Relaxed structures: W3MoO12

Biaxial strain was applied to W3MoO12 in the (001) plane. Positive strain is tensile. The atoms and the rest of the lattice relaxed, so that the only stress is the imposed one.

W3MoO12 (I4mm), -0.5% biaxial strain in the (001) plane, relaxed in PBEsol (VASP):
{"group": "I4mm", "cell": {"a": 7.487, "c": 7.913}, "sites": [["Mo", "2a", 0, 0, 0.2141], ["O", "2a", 0, 0, 0.4936], ["O", "2a", 0, 0, 0.9954], ["O", "4b", 0, 0.5, 0.0069], ["O", "8d", 0, 0.2492, 0.2493], ["O", "8d", 0, 0.2498, 0.7509], ["W", "2a", 0, 0, 0.7148], ["W", "4b", 0, 0.5, 0.2837]]}

W3MoO12 (I4mm), +0.5% biaxial strain in the (001) plane, relaxed in PBEsol (VASP):
{"group": "I4mm", "cell": {"a": 7.562, "c": 7.843}, "sites": [["Mo", "2a", 0, 0, 0.2183], ["O", "2a", 0, 0, 0.4952], ["O", "2a", 0, 0, 0.9968], ["O", "4b", 0, 0.5, 0.0054], ["O", "8d", 0, 0.2493, 0.2494], ["O", "8d", 0, 0.2498, 0.751], ["W", "2a", 0, 0, 0.719], ["W", "4b", 0, 0.5, 0.2793]]}

W3MoO12 (I4mm), +1% biaxial strain in the (001) plane, relaxed in PBEsol (VASP):
{"group": "I4mm", "cell": {"a": 7.6, "c": 7.813}, "sites": [["Mo", "2a", 0, 0, 0.2203], ["O", "2a", 0, 0, 0.4959], ["O", "2a", 0, 0, 0.9975], ["O", "4b", 0, 0.5, 0.0047], ["O", "8d", 0, 0.2493, 0.2494], ["O", "8d", 0, 0.2499, 0.751], ["W", "2a", 0, 0, 0.721], ["W", "4b", 0, 0.5, 0.2771]]}

W3MoO12 (I4mm), +1% biaxial strain in the (001) plane, other dimensions held, relaxed in PBEsol (VASP):
{"group": "I4mm", "cell": {"a": 7.6, "c": 7.877}, "sites": [["Mo", "2a", 0, 0, 0.2191], ["O", "2a", 0, 0, 0.4969], ["O", "2a", 0, 0, 0.9985], ["O", "4b", 0, 0.5, 0.0038], ["O", "8d", 0, 0.2494, 0.2493], ["O", "8d", 0, 0.2499, 0.7509], ["W", "2a", 0, 0, 0.7198], ["W", "4b", 0, 0.5, 0.2785]]}
